Crystal record: InCu3S3 (R-3)

InCu3S3 was modelled from ScCu3S3 (R-3) by replacing Sc by In.

Method
Structure relaxed by PBEsol in the program VASP. Relaxed separately: the machine-learned potential MACE-MPA-0.

Computing times, on virtual CPUs of a shared server
Method | k-points | One run
PBEsol (VASP) | 6×6×6 | 2.7 min on 8 CPUs
MACE-MPA-0 | n/a | under 1 s on 1 CPU
One run is the wall time to compute the 14-atom cell from scratch, at fixed geometry with those k-points, plus any analysis of its bands, orbitals and charges, which differs between methods.

The density of states is a broadened average over interpolated bands, and can be 20% or more from the value at the Fermi level itself. The formation energy's elemental references include the S8 molecule.

Properties
Property | Method and value
Formation energy (eV/atom) | PBEsol gives −0.289, MACE-MPA-0 gives −0.250
Volume per atom (Å³) | PBEsol gives 17.05, MACE-MPA-0 gives 18.14
Bulk modulus (GPa) | MACE-MPA-0 gives 55
Density of states within 0.4 eV of E_F (states/eV per atom) | PBEsol gives 0.19

It has no band gap in PBEsol, and the states at the Fermi level are mainly Cu d and S p.

Stability
At 0 K, MACE-MPA-0 finds no imaginary vibration at the zone centre.

Structure
data_InCu3S3
_symmetry_space_group_name_H-M 'R-3'
_symmetry_Int_Tables_number 148
_cell_length_a 6.516
_cell_length_b 6.516
_cell_length_c 19.475
_cell_angle_alpha 90
_cell_angle_beta 90
_cell_angle_gamma 120
loop_
_atom_site_label
_atom_site_fract_x
_atom_site_fract_y
_atom_site_fract_z
S1 0.0079 0.3282 0.25
In1 0 0 0.3342
Cu1 0.0036 0.3281 0.1311